Relaxed structures: MnIrO4

The crystal structure of MnIrO4 was changed from P21 to P2/m or C2/m. The composition was held, and the atoms and the lattice relaxed within each structure's symmetry.

MnIrO4 (Pmc21), spin-polarized, relaxed in r2SCAN+D3(BJ) (VASP) (doubtful):
{"group": "Pmc2_1", "cell": {"a": 3.012, "b": 5.157, "c": 8.679}, "sites": [["Ir", "2a", 0, 0.3314, 0.0001], ["Mn", "2b", 0.5, 0.169, 0.5], ["O", "2a", 0, 0.0146, 0.3923], ["O", "2a", 0, 0.3235, 0.6084], ["O", "2b", 0.5, 0.1531, 0.1092], ["O", "2b", 0.5, 0.4904, 0.3901]]}
